Rh2Cd3AuZn6 (I4mm)

Rh2Cd3AuZn6 was built from RhAu2Zn3 (P4/mmm) by replacing 75% of the Au by Cd in an ordered pattern.

How was it computed?
r2SCAN: meta-GGA DFT, gave the structure
HSE06: hybrid DFT, relaxed for itself
PBEsol: plane-wave DFT, relaxed for itself
PET-OMat-S: machine-learned potential, relaxed for itself

Computing times, on virtual CPUs of a shared AMD EPYC server
Method | k-points | One run
r2SCAN | 7×7×7 | 2.3 min on 1 CPU
PBEsol | 7×7×7 | 83 s on 1 CPU
r2SCAN+SOC | 7×7×7 | 3 min on 2 CPUs
HSE06 | 7×7×7 | 69 s on 16 CPUs
PET-OMat-S | n/a | under 1 s on 1 CPU
One run is the wall time to compute the 12-atom cell from scratch, at fixed geometry with those k-points, plus any analysis of its bands, orbitals and charges, which differs between methods.

A machine-learned potential finds that this structure, once disturbed, distorts and gains at least 12 meV per atom. HSE06 tends to make a metal's bands too wide and its moments too large, so a GGA is often nearer to measurement. The density of states is a broadened average over interpolated bands, and can be 20% or more from the value at the Fermi level itself.

Where are the atoms?
The crystal is tetragonal (I4mm). Its primitive cell in POSCAR format:
Rh2Cd3AuZn6
1.0
-3.1208 3.1208 0
-3.1208 -3.1208 0
3.1208 0 9.7436
Zn Rh Cd Au
6 2 3 1
Direct
0.2543 0.7543 0.5086
0.7543 0.2543 0.5086
0.066 0.566 0.1319
0.566 0.066 0.1319
0.4293 0.9293 0.8585
0.9293 0.4293 0.8585
0.0003 0.0003 0.0006
0.498 0.498 0.996
0.1595 0.1595 0.319
0.6595 0.6595 0.3189
0.3431 0.3431 0.6863
0.8406 0.8406 0.6811

What does the calculation predict?
Method | Formation energy (eV/atom) | Volume per atom (Å³) | Bulk modulus (GPa) | Density of states within 0.4 eV of E_F (states/eV per atom)
r2SCAN | −0.172 | 15.82 | n/a | 0.30
HSE06 | −0.239 | 16.21 | n/a | 0.25
PBEsol | −0.154 | 15.50 | n/a | 0.31
PET-OMat-S | −0.160 | 16.52 | 83 | n/a

It has no band gap in r2SCAN. It has none in HSE06 either.

What is known of its stability?
At 0 K, r2SCAN finds no imaginary vibration at the zone centre, though PBEsol finds almost no stiffness against one strain.